Computed properties of Y3PdAl3Ge2 (P-62m)

This crystal was modelled from Ca3PdAl3Ge2 (P-62m) by replacing Ca by Y.

r2SCAN: meta-GGA DFT (our DFT code), gave the structure
PBEsol: plane-wave DFT (our DFT code), relaxed for itself

Computing times, on virtual CPUs of a shared Intel Xeon server
Method | k-points | One run
r2SCAN (our DFT code) | 5×5×7 | 74 s on 1 CPU
PBEsol (our DFT code) | 5×5×7 | 48 s on 1 CPU
HLE17 (VASP) | 5×5×7 | not given
r2SCAN+SOC (our DFT code) | 5×5×7 | 2.8 min on 1 CPU
HSE06 (our DFT code) | 5×5×7 | 3.3 min on 4 CPUs
One run is the wall time to compute the 9-atom cell from scratch, at fixed geometry with those k-points, plus any analysis of its bands, orbitals and charges, which differs between methods.

The resistivity is only the part that phonons cause in a perfect, ordered crystal, by the Boltzmann equation with harmonic phonons and no thermal expansion. In tests, half of 74 compounds measured 1.1 to 2 times r2SCAN's value, or 1.2 to 2.1 times PBEsol's, in part from their defects. A quarter measured more, carbides often several times as much, and a few about a third less than was computed. The mean over directions is the inverse of the mean conductivity, and is near a polycrystal's value.

Property | Method and value
Formation energy (eV/atom) | r2SCAN gives −0.901, PBEsol gives −0.879
Volume per atom (Å³) | r2SCAN gives 19.82, PBEsol gives 19.34
Resistivity from phonons at 300 K (mean over directions), in μΩ cm | r2SCAN gives 55.0, PBEsol gives 51.0
Bulk modulus (GPa) | PBEsol gives 96

It has no band gap in r2SCAN. It has none in HSE06 either.

At 0 K, r2SCAN finds no imaginary vibration in a supercell of 108 atoms.

The crystal is hexagonal (P-62m). Its primitive cell in JSON:
{"lattice_angstrom": [[6.9568, 0.0, 0.0], [-3.4784, 6.0248, 0.0], [0.0, 0.0, 4.2556]], "species": ["Al", "Al", "Al", "Y", "Y", "Y", "Ge", "Ge", "Pd"], "fractional": [[0.7681, 0.0, 0.5], [0.2319, 0.2319, 0.5], [0.0, 0.7681, 0.5], [0.4153, 0.0, 0.0], [0.5847, 0.5847, 0.0], [0.0, 0.4153, 0.0], [0.3333, 0.6667, 0.5], [0.6667, 0.3333, 0.5], [0.0, 0.0, 0.0]]}